Relaxed structures: ZnS

One point defect at a time was put into ZnS: S vacancy (site 2 of 3); Zn vacancy (site 3 of 3). The perfect cell has 36 atoms. Its lattice was held, and the atoms relaxed.

A neutral S vacancy (site 2 of 3) in ZnS (P63mc), 36-atom cell, relaxed in PBEsol (GPAW):
35
Lattice="5.6768 3.2775 0 5.6768 -3.2775 0 0 0 -18.5719" pbc="T T T"
S 3.796 -0.024 -16.338
S 7.569 -0.036 -16.281
S 5.666 3.253 -16.338
Zn 5.664 -1.123 -15.496
Zn 3.797 2.155 -15.496
Zn 7.569 2.171 -15.524
S 1.892 -1.075 -13.179
S 5.67 -1.065 -13.162
S 9.469 -1.065 -13.162
Zn 7.569 -2.162 -12.387
Zn 3.784 -2.153 -12.338
Zn 5.677 1.124 -12.338
S 7.569 -2.113 -10.06
S 3.792 -2.105 -9.994
S 5.669 1.172 -9.994
Zn 5.709 -3.182 -9.183
Zn 3.753 0.096 -9.183
Zn 7.569 0.054 -9.23
S 7.569 0.067 -6.899
S 5.76 -3.11 -6.834
S 3.702 0.167 -6.834
Zn 3.778 -2.066 -6.198
Zn 5.683 1.211 -6.198
Zn 7.569 -1.986 -5.695
S 5.586 1.037 -3.883
S 9.552 1.037 -3.883
Zn 6.085 -1.254 -3.359
Zn 9.053 -1.254 -3.359
Zn 7.569 1.779 -3.031
S 5.728 -1.179 -0.965
S 3.733 2.099 -0.965
S 7.569 2.115 -0.79
Zn 3.844 -0.059 -0.123
Zn 5.618 3.219 -0.123
Zn 7.569 -0.119 -0.027

A neutral Zn vacancy (site 3 of 3) in ZnS (P63mc), 36-atom cell, spin-polarized, relaxed in PBEsol (GPAW):
{"group": "P31m", "cell": {"a": 6.555, "c": 18.572}, "sites": [["S", "1a", 0, 0, 0.3804], ["S", "1a", 0, 0, 0.8744], ["S", "2b", "1/3", "2/3", 0.3758], ["S", "2b", "1/3", "2/3", 0.8744], ["S", "3c", 0, 0.3238, 0.5387], ["S", "3c", 0, 0.3331, 0.2101], ["S", "3c", 0, 0.6665, 0.0426], ["S", "3c", 0, 0.6667, 0.7066], ["Zn", "1a", 0, 0, 0], ["Zn", "2b", "1/3", "2/3", 0.503], ["Zn", "2b", "1/3", "2/3", 0.9999], ["Zn", "3c", 0, 0.3255, 0.337], ["Zn", "3c", 0, 0.333, 0.6616], ["Zn", "3c", 0, 0.6666, 0.8312], ["Zn", "3c", 0, 0.6668, 0.1685]]}
